Relaxed structures: Pb6SnS7

In Pb6SnS7, every S atom was replaced by Se or Te. Each began in the structure of Pb6SnS7, and the atoms and the lattice relaxed within its symmetry.

Pb6SnSe7 (R-3), held on the lattice of Pb6SnS7, relaxed in PBEsol (VASP):
{"group": "R-3", "cell": {"a": 11.007, "c": 10.169}, "sites": [["Pb", "18f", 0.0463, 0.2397, 0.1643], ["Se", "3a", 0, 0, 0], ["Se", "18f", 0.0454, 0.232, 0.6649], ["Sn", "3b", 0, 0, 0.5]]}
